Relaxed structures: CdZnSeTe

In CdZnSeTe, every Cd atom was replaced by Be, Sn, Hg or Pb. Each began in the structure of CdZnSeTe, and the atoms and the lattice relaxed within its symmetry.

BeZnSeTe (P3m1), relaxed in PBE (GPAW):
{"group": "P3m1", "cell": {"a": 4.013, "c": 6.671}, "sites": [["Be", "1b", "1/3", "2/3", 0.4862], ["Se", "1a", 0, 0, 0.3906], ["Te", "1b", "1/3", "2/3", 0.8534], ["Zn", "1a", 0, 0, 0.0215]]}

SnZnSeTe (P3m1), unstable to distortion according to a learned potential, relaxed in PBE (GPAW):
{"group": "P3m1", "cell": {"a": 4.319, "c": 8.404}, "sites": [["Se", "1a", 0, 0, 0.3264], ["Sn", "1b", "1/3", "2/3", 0.4905], ["Te", "1b", "1/3", "2/3", 0.9175], ["Zn", "1a", 0, 0, 0.0172]]}

HgZnSeTe (P3m1), held on the lattice of CdZnSeTe, relaxed in PBE (GPAW):
{"group": "P3m1", "cell": {"a": 4.362, "c": 7.149}, "sites": [["Hg", "1b", "1/3", "2/3", 0.4944], ["Se", "1a", 0, 0, 0.3565], ["Te", "1b", "1/3", "2/3", 0.8893], ["Zn", "1a", 0, 0, 0.0115]]}
